Tetragonal Pb4ZnSe5 from first principles

This crystal was modelled from Pb4SnSe5 (I4/mmm; itself made from Pb4SnS5 by substitution) by replacing Sn by Zn.

VASP relaxed the cell in PBEsol, with PBE PAW potentials (Zn, Se, Pb_d), a 450 eV cutoff, Gaussian smearing of 0.1 eV. A copy was also relaxed with the machine-learned potential PET-OMat-S.

Computing times, on virtual CPUs of a shared server
Method | k-points | One run
PBEsol (VASP) | 7×7×7 | 5.2 min on 2 CPUs
PET-OMat-S | n/a | under 1 s on 1 CPU
One run is the wall time to compute the 10-atom cell from scratch, at fixed geometry with those k-points, plus any analysis of its bands, orbitals and charges, which differs between methods.

A machine-learned potential finds that this structure, once disturbed, distorts and gains at least 42 meV per atom. Spin-orbit coupling is left out of the properties listed below, though the crystal holds Pb.

The crystal is tetragonal (I4/mmm). Its primitive cell in fractional coordinates:
a, b, c = 4.269, 4.269, 15.051 Å; α, β, γ = 98.15°, 81.85°, 90°
Se 0.5 0.5 0
Se 0.7023 0.2977 0.5954
Se 0.0851 0.9149 0.8299
Se 0.9149 0.0851 0.1701
Se 0.2977 0.7023 0.4046
Zn 0 0 0
Pb 0.4052 0.5948 0.1895
Pb 0.8019 0.1981 0.3961
Pb 0.1981 0.8019 0.6039
Pb 0.5948 0.4052 0.8105

Zn has 6 Se at 2.51 to 3.02 Å; Pb has 6 Se at 2.79 to 3.33 Å.

At 0 K, PET-OMat-S finds it unstable, with imaginary vibration at the zone centre (down to 114i cm⁻¹).

Property | Method and value
Band gap (eV) | PBEsol gives 0.25
Formation energy (eV/atom) | PBEsol gives −0.460, PET-OMat-S gives −0.492
Volume per atom (Å³) | PBEsol gives 26.87, PET-OMat-S gives 28.65
Bulk modulus (GPa) | PET-OMat-S gives 26

The tight-binding model GFN1-xTB disagrees on the bulk modulus, giving 76 GPa.